Relaxed structures: Ba2CuGe2O7

In Ba2CuGe2O7, a fraction x of the Cu atoms was replaced by Mg. Every composition used one cell of 24 atoms with 2 of these sites, and the atoms and the lattice relaxed.

Ba2CuGe2O7 (P-421m), spin-polarized, relaxed in r2SCAN (VASP):
{"group": "P-42_1m", "cell": {"a": 8.521, "c": 5.415}, "sites": [["Ba", "4e", 0.1664, 0.6664, 0.5076], ["Cu", "2a", 0, 0, 0], ["Ge", "4e", 0.1386, 0.3614, 0.0227], ["O", "2c", 0, 0.5, 0.1505], ["O", "4e", 0.1334, 0.3666, 0.7036], ["O", "8f", 0.0817, 0.1853, 0.1654]]}

Ba2CuGe2O7 (P-421m), spin-polarized, relaxed in PBEsol (VASP):
{"group": "P-42_1m", "cell": {"a": 8.489, "c": 5.377}, "sites": [["Ba", "4e", 0.1664, 0.6664, 0.5084], ["Cu", "2a", 0, 0, 0], ["Ge", "4e", 0.1389, 0.3611, 0.0223], ["O", "2c", 0, 0.5, 0.1553], ["O", "4e", 0.133, 0.367, 0.7003], ["O", "8f", 0.0827, 0.184, 0.1679]]}

Ba4MgCuGe4O14 (P-4), spin-polarized, relaxed in PBEsol (VASP):
{"group": "P-4", "cell": {"a": 8.424, "c": 5.454}, "sites": [["Ba", "4h", 0.1658, 0.6662, 0.5086], ["Cu", "1c", 0.5, 0.5, 0], ["Ge", "4h", 0.1358, 0.3556, 0.0325], ["Mg", "1a", 0, 0, 0], ["O", "2g", 0, 0.5, 0.161], ["O", "4h", 0.0734, 0.1835, 0.1899], ["O", "4h", 0.1281, 0.357, 0.7148], ["O", "4h", 0.318, 0.4099, 0.167]]}

Ba2MgGe2O7 (P-421m), relaxed in r2SCAN (VASP):
{"group": "P-42_1m", "cell": {"a": 8.387, "c": 5.563}, "sites": [["Ba", "4e", 0.165, 0.665, 0.5087], ["Ge", "4e", 0.1414, 0.3586, 0.0417], ["Mg", "2a", 0, 0, 0], ["O", "2c", 0, 0.5, 0.1605], ["O", "4e", 0.1389, 0.3611, 0.7303], ["O", "8f", 0.0793, 0.1823, 0.1858]]}

Ba2MgGe2O7 (P-421m), relaxed in PBEsol (VASP):
{"group": "P-42_1m", "cell": {"a": 8.364, "c": 5.522}, "sites": [["Ba", "4e", 0.1651, 0.6651, 0.5091], ["Ge", "4e", 0.1416, 0.3584, 0.0428], ["Mg", "2a", 0, 0, 0], ["O", "2c", 0, 0.5, 0.1659], ["O", "4e", 0.1387, 0.3613, 0.7285], ["O", "8f", 0.0795, 0.1818, 0.1902]]}
